Relaxed structures: NaGaSi2O6

A uniaxial stress strained NaGaSi2O6 along [100]. Positive strain is tensile. The atoms and the rest of the lattice relaxed, so that the only stress is the imposed one.

NaGaSi2O6 (C2/c), +0.75% uniaxial strain along [100], relaxed in PBE (VASP):
{"group": "C2/c", "cell": {"a": 9.8, "b": 8.815, "c": 5.349, "beta": 108.3}, "sites": [["Ga", "4e", 0, 0.1008, 0.75], ["Na", "4e", 0, 0.2989, 0.25], ["O", "8f", 0.1122, 0.0789, 0.1328], ["O", "8f", 0.1408, 0.2427, 0.6987], ["O", "8f", 0.1497, 0.4925, 0.9903], ["Si", "8f", 0.2101, 0.4092, 0.7689]]}

NaGaSi2O6 (C2/c), +1.5% uniaxial strain along [100], relaxed in PBE (VASP):
{"group": "C2/c", "cell": {"a": 9.873, "b": 8.801, "c": 5.353, "beta": 108.63}, "sites": [["Ga", "4e", 0, 0.1015, 0.75], ["Na", "4e", 0, 0.2988, 0.25], ["O", "8f", 0.1122, 0.0793, 0.1323], ["O", "8f", 0.1406, 0.2427, 0.6994], ["O", "8f", 0.1508, 0.4935, 0.9888], ["Si", "8f", 0.2109, 0.4091, 0.7691]]}

NaGaSi2O6 (C2/c), +2.25% uniaxial strain along [100], relaxed in PBE (VASP):
{"group": "C2/c", "cell": {"a": 9.946, "b": 8.787, "c": 5.357, "beta": 108.96}, "sites": [["Ga", "4e", 0, 0.1023, 0.75], ["Na", "4e", 0, 0.2988, 0.25], ["O", "8f", 0.1123, 0.0797, 0.1318], ["O", "8f", 0.1404, 0.2427, 0.6999], ["O", "8f", 0.1519, 0.4944, 0.9875], ["Si", "8f", 0.2116, 0.409, 0.7692]]}

NaGaSi2O6 (C2/c), +2.25% uniaxial strain along [100], other dimensions held, relaxed in PBE (VASP):
{"group": "C2/c", "cell": {"a": 9.946, "b": 8.831, "c": 5.359, "beta": 108.38}, "sites": [["Ga", "4e", 0, 0.1027, 0.75], ["Na", "4e", 0, 0.3001, 0.25], ["O", "8f", 0.1121, 0.0794, 0.131], ["O", "8f", 0.1404, 0.2439, 0.7005], ["O", "8f", 0.1528, 0.4937, 0.9914], ["Si", "8f", 0.2121, 0.4091, 0.771]]}
